Relaxed structures: Pb6SnS7

A uniaxial stress strained Pb6SnS7 along [11-20]. Positive strain is tensile. Indices refer to the conventional cell of the ordered crystal (R-3). On the cubic axes of the simpler crystal in which Sn and Pb aren't told apart, [11-20] is of the type <321>. The atoms and the rest of the lattice relaxed, so that the only stress is the imposed one.

Pb6SnS7 (R-3), -1% uniaxial strain along [11-20], relaxed in PBEsol (VASP):
{"group": "P-1", "cell": {"a": 7.159, "b": 7.169, "c": 7.234, "alpha": 99.33, "beta": 99.7, "gamma": 98.99}, "sites": [["Pb", "2i", 0.0726, 0.6421, 0.7868], ["Pb", "2i", 0.2132, 0.9272, 0.3579], ["Pb", "2i", 0.3579, 0.2131, 0.9272], ["S", "1a", 0, 0, 0], ["S", "2i", 0.148, 0.289, 0.569], ["S", "2i", 0.2891, 0.569, 0.1481], ["S", "2i", 0.4309, 0.852, 0.7109], ["Sn", "1h", 0.5, 0.5, 0.5]]}

Pb6SnS7 (R-3), -2% uniaxial strain along [11-20], relaxed in PBEsol (VASP):
{"group": "P-1", "cell": {"a": 7.11, "b": 7.146, "c": 7.264, "alpha": 99.18, "beta": 99.78, "gamma": 98.31}, "sites": [["Pb", "2i", 0.0726, 0.6421, 0.7869], ["Pb", "2i", 0.2132, 0.9271, 0.3579], ["Pb", "2i", 0.3579, 0.213, 0.9271], ["S", "1a", 0, 0, 0], ["S", "2i", 0.1481, 0.2891, 0.569], ["S", "2i", 0.2892, 0.569, 0.1481], ["S", "2i", 0.4308, 0.852, 0.7108], ["Sn", "1h", 0.5, 0.5, 0.5]]}

Pb6SnS7 (R-3), -3% uniaxial strain along [11-20], relaxed in PBEsol (VASP):
{"group": "P-1", "cell": {"a": 7.06, "b": 7.125, "c": 7.293, "alpha": 99.06, "beta": 99.87, "gamma": 97.62}, "sites": [["Pb", "2i", 0.0726, 0.6421, 0.7869], ["Pb", "2i", 0.2131, 0.927, 0.3579], ["Pb", "2i", 0.3579, 0.2128, 0.9269], ["S", "1a", 0, 0, 0], ["S", "2i", 0.1482, 0.2891, 0.5691], ["S", "2i", 0.2892, 0.569, 0.1482], ["S", "2i", 0.4308, 0.852, 0.7108], ["Sn", "1h", 0.5, 0.5, 0.5]]}

Pb6SnS7 (R-3), -3% uniaxial strain along [11-20], other dimensions held, relaxed in PBEsol (VASP):
{"group": "P-1", "cell": {"a": 7.077, "b": 7.077, "c": 7.202, "alpha": 99.81, "beta": 99.81, "gamma": 97.91}, "sites": [["Pb", "2i", 0.0733, 0.7874, 0.6421], ["Pb", "2i", 0.2124, 0.3579, 0.9267], ["Pb", "2i", 0.358, 0.927, 0.2127], ["S", "1a", 0, 0, 0], ["S", "2i", 0.1483, 0.5687, 0.2894], ["S", "2i", 0.2894, 0.1485, 0.5686], ["S", "2i", 0.4314, 0.7105, 0.8517], ["Sn", "1h", 0.5, 0.5, 0.5]]}
